Relaxed structures: WTiO4

In WTiO4, every Ti atom was replaced by V or Hf. Each began in the structure of WTiO4, and the atoms and the lattice relaxed within its symmetry.

WHfO4 (Pmn21), held on the lattice of WTiO4, relaxed in PBE:
{"group": "Pmn2_1", "cell": {"a": 2.865, "b": 9.613, "c": 4.812}, "sites": [["Hf", "2a", 0, 0.6256, 0.4954], ["O", "2a", 0, 0.255, 0.8172], ["O", "2a", 0, 0.4959, 0.1549], ["O", "2a", 0, 0.7602, 0.8219], ["O", "2a", 0, 0.988, 0.2083], ["W", "2a", 0, 0.1228, 0.5023]]}
